Relaxed structures: CaHfO2F2

One point defect at a time was put into CaHfO2F2: F vacancy (7-fold site); Ca vacancy; Hf interstitial. The perfect cell has 24 atoms. Its lattice was held, and the atoms relaxed.

A neutral F vacancy (7-fold site) in CaHfO2F2 (R3m), 24-atom cell, spin-polarized, relaxed in PBEsol (VASP):
{"group": "R3m", "cell": {"a": 7.336, "c": 18.535}, "sites": [["Ca", "3a", 0, 0, 0.7535], ["Ca", "9b", 0.1713, 0.3425, 0.0774], ["F", "3a", 0, 0, 0.8808], ["F", "9b", 0.0083, 0.5041, 0.1457], ["F", "9b", 0.0763, 0.5381, 0.8613], ["Hf", "3a", 0, 0, 0.2655], ["Hf", "9b", 0.1691, 0.3381, 0.5973], ["O", "3a", 0, 0, 0.3706], ["O", "3a", 0, 0, 0.5943], ["O", "9b", 0.0056, 0.5028, 0.6132], ["O", "9b", 0.0057, 0.5029, 0.3702]]}

A neutral Ca vacancy in CaHfO2F2 (R3m), 24-atom cell, spin-polarized, relaxed in PBEsol (VASP):
{"group": "R3m", "cell": {"a": 7.336, "c": 18.535}, "sites": [["Ca", "9b", 0.1679, 0.3357, 0.0824], ["F", "3a", 0, 0, 0.1406], ["F", "3a", 0, 0, 0.8822], ["F", "9b", 0.0051, 0.5026, 0.8828], ["F", "9b", 0.0227, 0.5113, 0.1423], ["Hf", "3a", 0, 0, 0.2608], ["Hf", "9b", 0.1683, 0.3366, 0.5906], ["O", "3a", 0, 0, 0.3645], ["O", "3a", 0, 0, 0.6063], ["O", "9b", 0.1669, 0.3338, 0.9401], ["O", "9b", 0.1762, 0.3524, 0.6951]]}

A neutral Hf interstitial in CaHfO2F2 (R3m), 24-atom cell, relaxed in PBEsol (VASP):
{"group": "R3m", "cell": {"a": 7.336, "c": 18.535}, "sites": [["Ca", "3a", 0, 0, 0.7403], ["Ca", "9b", 0.1762, 0.3523, 0.0854], ["F", "3a", 0, 0, 0.1319], ["F", "3a", 0, 0, 0.8784], ["F", "9b", 0.005, 0.5025, 0.8776], ["F", "9b", 0.1672, 0.3344, 0.472], ["Hf", "3a", 0, 0, 0.2634], ["Hf", "3a", 0, 0, 0.9984], ["Hf", "9b", 0.0137, 0.5068, 0.2557], ["O", "3a", 0, 0, 0.3666], ["O", "3a", 0, 0, 0.6136], ["O", "9b", 0.005, 0.5025, 0.6106], ["O", "9b", 0.1707, 0.3414, 0.7011]]}
